Relaxed structures: Mg5Zn2O7

The amount of Ga in Mg5Zn2O7 was varied, by putting it in place of one Mg atom (site 1 of 3) in cells of 28 and 14 atoms. In each cell the atoms and the lattice relaxed.

Ga substituting for Mg (site 1 of 3) in Mg5Zn2O7 (I4/mmm), 10% Ga, spin-polarized, relaxed in PBE (VASP):
28
Lattice="0 -3.0361 3.0361 0 -3.0363 -3.0363 15.1569 1.5182 1.5182" pbc="T T T"
Mg 2.161 -1.518 -1.518
O 4.314 -1.518 -1.518
Mg 6.524 -1.518 -1.518
O 8.646 -1.518 -1.518
Zn 10.818 -1.518 -1.518
O 13.002 -1.518 -1.518
Mg 15.096 -1.518 -1.518
O 2.099 -3.036 0
Zn 4.403 -3.036 0
O 6.56 -3.036 0
Mg 8.696 -3.036 0
O 10.822 -3.036 0
Mg 12.934 -3.036 0
O 15.07 -3.036 0
O 2.099 0 0
Zn 4.403 0 0
O 6.561 0 0
Mg 8.698 0 0
O 10.829 0 0
Mg 12.959 0 0
O 15.144 0 0
Ga 2.136 -1.518 1.518
O 4.416 -1.518 1.518
Mg 6.548 -1.518 1.518
O 8.652 -1.518 1.518
Zn 10.82 -1.518 1.518
O 13.002 -1.518 1.518
Mg 15.096 -1.518 1.518

Ga substituting for Mg (site 1 of 3) in Mg5Zn2O7 (I4/mmm), 20% Ga, relaxed in PBE (VASP):
14
Lattice="0 0 -3.048 0 -3.048 0 -15.3741 1.524 -1.524" pbc="T T T"
Ga -13.228 0 -3.048
O -10.827 0 -3.048
Mg -8.674 0 -3.048
O -6.562 0 -3.048
Zn -4.409 0 -3.048
O -2.248 0 -3.048
Mg -0.142 0 -3.048
O -13.317 -1.524 -1.524
Zn -10.809 -1.524 -1.524
O -8.648 -1.524 -1.524
Mg -6.521 -1.524 -1.524
O -4.406 -1.524 -1.524
Mg -2.295 -1.524 -1.524
O -0.157 -1.524 -1.524
